Relaxed structures: Co4Cu

The outermost plane of Co on both faces of a (110) film of Co4Cu was replaced by Ni, Ru or Pt. The film has 15 atoms in its cell. They relaxed, at the in-plane lattice that an earlier step gave it.

A (110) film of Co4Cu, about 12 Å thick ({210} on the underlying cubic axes), spin-polarized, relaxed in PBEsol:
15
Lattice="4.2626 0.001 0 -1.4347 3.1884 0 0 0 23.8347" pbc="T T F"
Co 0.824 0.371 6.597
Co 1.402 2.548 7.245
Cu 3.519 1.583 7.985
Co 1.39 0.625 8.829
Co 2.096 2.86 9.558
Co 0.013 1.923 10.393
Co 2.151 0.968 11.114
Cu 0 0 11.917
Co 0.677 2.222 12.72
Co 2.815 1.267 13.442
Co 0.732 0.329 14.277
Co 1.438 2.564 15.005
Cu -0.691 1.606 15.849
Co 1.426 0.642 16.59
Co 2.004 2.819 17.237

A (110) film of Co4Cu, about 12 Å thick ({210} on the underlying cubic axes), spin-polarized, relaxed in r2SCAN:
15
Lattice="4.2626 0.001 0 -1.4347 3.1884 0 0 0 23.8347" pbc="T T F"
Co 0.913 0.411 6.496
Co 1.495 2.59 7.158
Cu -0.658 1.621 7.902
Co 1.472 0.662 8.747
Co 2.16 2.889 9.504
Co 0.05 1.94 10.362
Co 2.151 0.968 11.1
Cu 0 0 11.917
Co 0.677 2.222 12.734
Co 2.778 1.25 13.473
Co 0.668 0.301 14.331
Co 1.356 2.527 15.088
Cu 3.486 1.569 15.933
Co 1.333 0.6 16.676
Co 1.915 2.779 17.339

A (110) film of Co4Cu, about 12 Å thick ({210} on the underlying cubic axes), with Ni for the outermost Co, spin-polarized, relaxed in PBEsol:
15
Lattice="4.2626 0.001 0 -1.4347 3.1884 0 0 0 23.6406" pbc="T T F"
Ni 0.745 0.335 6.493
Co 1.384 2.54 7.187
Cu 3.507 1.578 7.887
Co 1.395 0.628 8.721
Co 2.097 2.86 9.461
Co 0.009 1.921 10.297
Co 2.15 0.967 11.013
Cu 0 0 11.82
Co 0.678 2.222 12.628
Co 2.819 1.268 13.344
Co 0.731 0.329 14.179
Co 1.433 2.562 14.92
Cu -0.679 1.611 15.754
Co 1.444 0.65 16.454
Ni 2.083 2.854 17.147

A (110) film of Co4Cu, about 12 Å thick ({210} on the underlying cubic axes), with Ni for the outermost Co, spin-polarized, relaxed in r2SCAN:
15
Lattice="4.2626 0.001 0 -1.4347 3.1884 0 0 0 23.6406" pbc="T T F"
Ni 0.833 0.375 6.39
Co 1.482 2.584 7.051
Cu -0.659 1.62 7.803
Co 1.489 0.67 8.627
Co 2.162 2.89 9.403
Co 0.05 1.939 10.261
Co 2.151 0.968 11.005
Cu 0 0 11.82
Co 0.677 2.222 12.635
Co 2.778 1.25 13.379
Co 0.666 0.3 14.237
Co 1.339 2.519 15.013
Cu 3.487 1.569 15.837
Co 1.346 0.606 16.589
Ni 1.995 2.815 17.25

A (110) film of Co4Cu, about 12 Å thick ({210} on the underlying cubic axes), with Ru for the outermost Co, spin-polarized, relaxed in PBEsol:
15
Lattice="4.2626 0.001 0 -1.4347 3.1884 0 0 0 23.6406" pbc="T T F"
Ru 0.804 0.362 6.366
Co 1.422 2.557 7.108
Cu 3.52 1.584 7.918
Co 1.394 0.627 8.737
Co 2.092 2.858 9.464
Co 0.012 1.922 10.293
Co 2.149 0.967 11.02
Cu 0 0 11.82
Co 0.679 2.223 12.62
Co 2.816 1.267 13.347
Co 0.736 0.331 14.177
Co 1.434 2.562 14.904
Cu -0.692 1.606 15.722
Co 1.405 0.632 16.533
Ru 2.024 2.828 17.275

A (110) film of Co4Cu, about 12 Å thick ({210} on the underlying cubic axes), with Ru for the outermost Co, spin-polarized, relaxed in r2SCAN:
15
Lattice="4.2626 0.001 0 -1.4347 3.1884 0 0 0 23.6406" pbc="T T F"
Ru 0.893 0.402 6.213
Co 1.512 2.597 7.042
Cu -0.661 1.62 7.83
Co 1.464 0.659 8.659
Co 2.145 2.882 9.422
Co 0.037 1.934 10.26
Co 2.151 0.968 10.998
Cu 0 0 11.82
Co 0.677 2.222 12.643
Co 2.791 1.256 13.38
Co 0.683 0.307 14.219
Co 1.364 2.531 14.982
Cu 3.489 1.57 15.81
Co 1.316 0.592 16.598
Ru 1.934 2.787 17.428

A (110) film of Co4Cu, about 12 Å thick ({210} on the underlying cubic axes), with Pt for the outermost Co, spin-polarized, relaxed in PBEsol:
15
Lattice="4.2626 0.001 0 -1.4347 3.1884 0 0 0 23.6406" pbc="T T F"
Pt 0.722 0.325 6.296
Co 1.405 2.549 7.147
Cu 3.517 1.583 7.917
Co 1.408 0.634 8.722
Co 2.098 2.861 9.464
Co 0.013 1.923 10.297
Co 2.15 0.967 11.007
Cu 0 0 11.82
Co 0.678 2.222 12.633
Co 2.815 1.267 13.343
Co 0.73 0.329 14.177
Co 1.42 2.556 14.919
Cu -0.689 1.607 15.723
Co 1.423 0.64 16.493
Pt 2.106 2.864 17.345

A (110) film of Co4Cu, about 12 Å thick ({210} on the underlying cubic axes), with Pt for the outermost Co, spin-polarized, relaxed in r2SCAN:
15
Lattice="4.2626 0.001 0 -1.4347 3.1884 0 0 0 23.6406" pbc="T T F"
Pt 0.784 0.353 6.15
Co 1.478 2.582 7.028
Cu -0.648 1.626 7.827
Co 1.503 0.676 8.613
Co 2.157 2.887 9.41
Co 0.044 1.937 10.265
Co 2.15 0.968 10.998
Cu 0 0 11.82
Co 0.678 2.222 12.643
Co 2.784 1.253 13.375
Co 0.671 0.302 14.231
Co 1.325 2.513 15.027
Cu 3.476 1.564 15.813
Co 1.35 0.608 16.613
Pt 2.044 2.837 17.49
